Monoclinic GaAlAsSb from first principles

This crystal was derived from GaAlPSb (P2/m; itself made from GaP by substitution) by replacing P by As.

Structure relaxed by r2SCAN in the program VASP. Relaxed separately: PBEsol (VASP) and the machine-learned potential PET-OMAD-S.

Computing times, on virtual CPUs of a shared Intel Xeon server
Method | k-points | One run
r2SCAN (VASP) | 5×9×5 | 5.4 min on 2 CPUs
PBEsol (VASP) | 5×9×5 | 4.2 min on 1 CPU
LAK (VASP) | 5×9×5 | 14 min on 2 CPUs
MS0 (VASP) | 5×9×5 | 4.3 min on 2 CPUs
HSE06 (VASP) | 3×5×3 | 8.1 min on 16 CPUs
PET-OMAD-S | n/a | under 1 s on 1 CPU
One run is the wall time to compute the 8-atom cell from scratch, at fixed geometry with those k-points, plus any analysis of its bands, orbitals and charges, which differs between methods.

Formation energy (eV/atom): r2SCAN gives −0.148, PBEsol gives −0.032, PET-OMAD-S gives −0.048
Volume per atom (Å³): r2SCAN gives 26.60, PBEsol gives 26.40, PET-OMAD-S gives 26.36
Bulk modulus (GPa): PET-OMAD-S gives 51
Highest TO phonon at Γ (cm⁻¹): PBEsol gives 364, PET-OMAD-S gives 376

It has no band gap in r2SCAN.

At 0 K, PBEsol finds no imaginary vibration at the zone centre.

The crystal is monoclinic (P2/m). Its primitive cell in fractional coordinates:
a, b, c = 7.285, 4.204, 7.353 Å; α, β, γ = 90°, 109.09°, 90°
Al 0.4183 0 0.3162
Al 0.5817 0 0.6838
As 0.0561 0 0.1846
As 0.9439 0 0.8154
Ga 0.9484 0.5 0.3191
Ga 0.0516 0.5 0.6809
Sb 0.5641 0.5 0.1993
Sb 0.4359 0.5 0.8007